Crystal record: IrCo2GeSi2 (P4mm)

This crystal was derived from RuCo2GeSi2 (P4mm; itself made from CoSi by substitution) by replacing Ru by Ir.

Structure relaxed by r2SCAN in our DFT code. Relaxed separately: the hybrid HSE06 (our DFT code), PBEsol (our DFT code) and the machine-learned potential PET-OMat-S.

Computing times, on virtual CPUs of a shared AMD EPYC server
Method | k-points | One run
r2SCAN (our DFT code) | 14×14×5 | 81 s on 1 CPU
PBEsol (our DFT code) | 14×14×5 | 58 s on 1 CPU
r2SCAN (our DFT code, second run) | 14×14×5 | 46 s on 1 CPU
MS-PBEl (VASP) | 14×14×5 | not given
HSE06 (our DFT code) | 11×11×4 | 2 min on 4 CPUs
HISS (our DFT code) | 11×11×4 | 63 s on 4 CPUs
PET-OMat-S | n/a | under 1 s on 1 CPU
PBEsol+DMFT (w2dynamics) | 18×18×6 | not given
One run is the wall time to compute the 6-atom cell from scratch, at fixed geometry with those k-points, plus any analysis of its bands, orbitals and charges, which differs between methods. DMFT's k-points and times are for primitive cells, which can have fewer atoms, and one run covers its bands and all the iterations of its loop.

A machine-learned potential finds that this structure, once disturbed, distorts and gains at least 87 meV per atom. The properties listed below are for a state with no moment on Co. HSE06 tends to make a metal's bands too wide and its moments too large, so a GGA is often nearer to measurement. The density of states is a broadened average over interpolated bands, and can be 20% or more from the value at the Fermi level itself.

The crystal is tetragonal (P4mm). Its primitive cell in POSCAR format:
IrCo2GeSi2
1.0
2.8262 0 0
0 2.8262 0
0 0 8.9264
Si Co Ge Ir
2 2 1 1
Direct
0.5 0.5 0.8416
0.5 0.5 0.1382
0 0 0.9945
0 0 0.7014
0.5 0.5 0.5214
0 0 0.3028

Property | Method and value
Formation energy (eV/atom) | r2SCAN gives −0.156, HSE06 gives −0.104, PBEsol gives −0.360, PET-OMat-S gives −0.294
Volume per atom (Å³) | r2SCAN gives 11.88, HSE06 gives 11.69, PBEsol gives 11.84, PET-OMat-S gives 12.52
Density of states at E_F (states/eV per atom) | r2SCAN gives 0.63, HSE06 gives 0.33, PBEsol gives 0.68
Highest phonon at Γ (cm⁻¹) | r2SCAN gives 394, PBEsol gives 392, PET-OMat-S gives 376

It has no band gap in r2SCAN, and the states at the Fermi level are mainly Co d. It has none in HSE06 or HISS either. Dynamical mean-field theory (PBEsol+DMFT in w2dynamics; U = 7.3 eV and J = 0.88 eV on Co d) describes the paramagnet at 600 K. Such results depend on U and J. The paramagnet is a Fermi liquid. It has a mass enhancement of 1.3 and no large unscreened d moment.

At 0 K, r2SCAN finds a vibration that is very soft or unstable.